Relaxed structures: Ag2CdI4

In Ag2CdI4, every Ag atom was replaced by Li, Na or Au. Each began in the structure of Ag2CdI4, and the atoms and the lattice relaxed within its symmetry.

Ag2CdI4 (I-42m), relaxed in LDA+SOC (our DFT code):
{"group": "I-42m", "cell": {"a": 6.219, "c": 12.245}, "sites": [["Ag", "4d", 0, 0.5, 0.25], ["Cd", "2a", 0, 0, 0], ["I", "8i", 0.2299, 0.2299, 0.6163]]}

Ag2CdI4 (I-42m), relaxed in BEEF-vdW (VASP):
{"group": "I-42m", "cell": {"a": 6.696, "c": 13.04}, "sites": [["Ag", "4d", 0, 0.5, 0.25], ["Cd", "2a", 0, 0, 0], ["I", "8i", 0.2444, 0.2444, 0.6192]]}

Ag2CdI4 (I-42m), relaxed in r2SCAN+rVV10 (our DFT code):
{"group": "I-42m", "cell": {"a": 6.384, "c": 12.577}, "sites": [["Ag", "4d", 0, 0.5, 0.25], ["Cd", "2a", 0, 0, 0], ["I", "8i", 0.2338, 0.2338, 0.616]]}

Ag2CdI4 (I-42m), relaxed in B3LYP+SOC (our DFT code):
{"group": "I-42m", "cell": {"a": 6.825, "c": 13.087}, "sites": [["Ag", "4d", 0, 0.5, 0.25], ["Cd", "2a", 0, 0, 0], ["I", "8i", 0.2452, 0.2452, 0.1228]]}

Li2CdI4 (I-42m), relaxed in PBEsol (VASP):
{"group": "I-42m", "cell": {"a": 6.345, "c": 12.397}, "sites": [["Cd", "2a", 0, 0, 0], ["I", "8i", 0.2393, 0.2393, 0.6232], ["Li", "4d", 0, 0.5, 0.25]]}

Li2CdI4 (I-42m), relaxed in r2SCAN (our DFT code):
{"group": "I-42m", "cell": {"a": 6.461, "c": 12.578}, "sites": [["Cd", "2a", 0, 0, 0], ["I", "8i", 0.2441, 0.2441, 0.6248], ["Li", "4d", 0, 0.5, 0.25]]}

Li2CdI4 (I-42m), relaxed in LDA+SOC (our DFT code):
{"group": "I-42m", "cell": {"a": 6.153, "c": 12.211}, "sites": [["Cd", "2a", 0, 0, 0], ["I", "8i", 0.2327, 0.2327, 0.6219], ["Li", "4d", 0, 0.5, 0.25]]}

Li2CdI4 (I-42m), relaxed in BEEF-vdW (VASP):
{"group": "I-42m", "cell": {"a": 6.57, "c": 12.774}, "sites": [["Cd", "2a", 0, 0, 0], ["I", "8i", 0.2458, 0.2458, 0.6277], ["Li", "4d", 0, 0.5, 0.25]]}

Li2CdI4 (I-42m), relaxed in r2SCAN+rVV10 (our DFT code):
{"group": "I-42m", "cell": {"a": 6.332, "c": 12.47}, "sites": [["Cd", "2a", 0, 0, 0], ["I", "8i", 0.2376, 0.2376, 0.6231], ["Li", "4d", 0, 0.5, 0.25]]}

Li2CdI4 (I-42m), relaxed in B3LYP+SOC (our DFT code):
{"group": "I-42m", "cell": {"a": 6.689, "c": 12.832}, "sites": [["Cd", "2a", 0, 0, 0], ["I", "8i", 0.2458, 0.2458, 0.1292], ["Li", "4d", 0, 0.5, 0.25]]}

Na2CdI4 (I-42m), relaxed in PBEsol (VASP) (doubtful: two programs disagree under PBEsol):
{"group": "I-42m", "cell": {"a": 7.485, "c": 11.422}, "sites": [["Cd", "2a", 0, 0, 0], ["I", "8i", 0.2322, 0.2322, 0.1159], ["Na", "4d", 0, 0.5, 0.25]]}

Na2CdI4 (I-42m), relaxed in r2SCAN (our DFT code) (doubtful: two programs disagree under PBEsol):
{"group": "I-42m", "cell": {"a": 7.549, "c": 11.408}, "sites": [["Cd", "2a", 0, 0, 0], ["I", "8i", 0.232, 0.232, 0.1174], ["Na", "4d", 0, 0.5, 0.25]]}

Na2CdI4 (I-42m), relaxed in BEEF-vdW (VASP) (doubtful: it relaxed to a cell whose proportions differ from the given one's by over 8%):
{"group": "I-42m", "cell": {"a": 7.226, "c": 12.96}, "sites": [["Cd", "2a", 0, 0, 0], ["I", "8i", 0.2403, 0.2403, 0.115], ["Na", "4d", 0, 0.5, 0.25]]}

Na2CdI4 (I-42m), relaxed in B3LYP+SOC (our DFT code):
{"group": "I-42m", "cell": {"a": 7.541, "c": 12.752}, "sites": [["Cd", "2a", 0, 0, 0], ["I", "8i", 0.2235, 0.2235, 0.123], ["Na", "4d", 0, 0.5, 0.25]]}

Au2CdI4 (I-42m), unstable to distortion according to a learned potential, relaxed in PBEsol (VASP):
{"group": "I-42m", "cell": {"a": 6.336, "c": 12.21}, "sites": [["Au", "4d", 0, 0.5, 0.25], ["Cd", "2a", 0, 0, 0], ["I", "8i", 0.2318, 0.2318, 0.619]]}

Au2CdI4 (I-42m), unstable to distortion according to a learned potential, relaxed in r2SCAN (our DFT code):
{"group": "I-42m", "cell": {"a": 6.457, "c": 12.43}, "sites": [["Au", "4d", 0, 0.5, 0.25], ["Cd", "2a", 0, 0, 0], ["I", "8i", 0.237, 0.237, 0.6199]]}

Au2CdI4 (I-42m), unstable to distortion according to a learned potential, relaxed in LDA+SOC (our DFT code):
{"group": "I-42m", "cell": {"a": 6.222, "c": 11.926}, "sites": [["Au", "4d", 0, 0.5, 0.25], ["Cd", "2a", 0, 0, 0], ["I", "8i", 0.227, 0.227, 0.617]]}

Au2CdI4 (I-42m), unstable to distortion according to a learned potential, relaxed in BEEF-vdW (VASP):
{"group": "I-42m", "cell": {"a": 6.63, "c": 12.811}, "sites": [["Au", "4d", 0, 0.5, 0.25], ["Cd", "2a", 0, 0, 0], ["I", "8i", 0.2406, 0.2406, 0.6207]]}

Au2CdI4 (I-42m), unstable to distortion according to a learned potential, relaxed in r2SCAN+rVV10 (our DFT code):
{"group": "I-42m", "cell": {"a": 6.366, "c": 12.185}, "sites": [["Au", "4d", 0, 0.5, 0.25], ["Cd", "2a", 0, 0, 0], ["I", "8i", 0.2304, 0.2304, 0.617]]}

Au2CdI4 (I-42m), unstable to distortion according to a learned potential, relaxed in B3LYP+SOC (our DFT code):
{"group": "I-42m", "cell": {"a": 6.701, "c": 12.932}, "sites": [["Au", "4d", 0, 0.5, 0.25], ["Cd", "2a", 0, 0, 0], ["I", "8i", 0.2496, 0.2496, 0.6246]]}

Au2CdI4 (I-42m), held on the lattice of Ag2CdI4, relaxed in HSE06 (our DFT code):
{"group": "I-42m", "cell": {"a": 6.619, "c": 12.78}, "sites": [["Au", "4d", 0, 0.5, 0.25], ["Cd", "2a", 0, 0, 0], ["I", "8i", 0.2494, 0.2494, 0.1259]]}

Au2CdI4 (I-42m), held on the lattice of Ag2CdI4, relaxed in PBEsol (VASP):
{"group": "I-42m", "cell": {"a": 6.368, "c": 12.474}, "sites": [["Au", "4d", 0, 0.5, 0.25], ["Cd", "2a", 0, 0, 0], ["I", "8i", 0.2366, 0.2366, 0.6216]]}

Au2CdI4 (I-42m), held on the lattice of Ag2CdI4, relaxed in r2SCAN (our DFT code):
{"group": "I-42m", "cell": {"a": 6.516, "c": 12.714}, "sites": [["Au", "4d", 0, 0.5, 0.25], ["Cd", "2a", 0, 0, 0], ["I", "8i", 0.2429, 0.2429, 0.6229]]}

Au2CdI4 (I-42m), held on the lattice of Ag2CdI4, relaxed in LDA+SOC (our DFT code):
{"group": "I-42m", "cell": {"a": 6.22, "c": 12.245}, "sites": [["Au", "4d", 0, 0.5, 0.25], ["Cd", "2a", 0, 0, 0], ["I", "8i", 0.2301, 0.2301, 0.619]]}

Au2CdI4 (I-42m), held on the lattice of Ag2CdI4, relaxed in BEEF-vdW (VASP):
{"group": "I-42m", "cell": {"a": 6.697, "c": 13.04}, "sites": [["Au", "4d", 0, 0.5, 0.25], ["Cd", "2a", 0, 0, 0], ["I", "8i", 0.2456, 0.2456, 0.6232]]}

Au2CdI4 (I-42m), held on the lattice of Ag2CdI4, relaxed in r2SCAN+rVV10 (our DFT code):
{"group": "I-42m", "cell": {"a": 6.386, "c": 12.572}, "sites": [["Au", "4d", 0, 0.5, 0.25], ["Cd", "2a", 0, 0, 0], ["I", "8i", 0.2348, 0.2348, 0.6195]]}

Au2CdI4 (I-42m), held on the lattice of Ag2CdI4, relaxed in B3LYP+SOC (our DFT code):
{"group": "I-42m", "cell": {"a": 6.828, "c": 13.085}, "sites": [["Au", "4d", 0, 0.5, 0.25], ["Cd", "2a", 0, 0, 0], ["I", "8i", 0.2424, 0.2424, 0.1283]]}
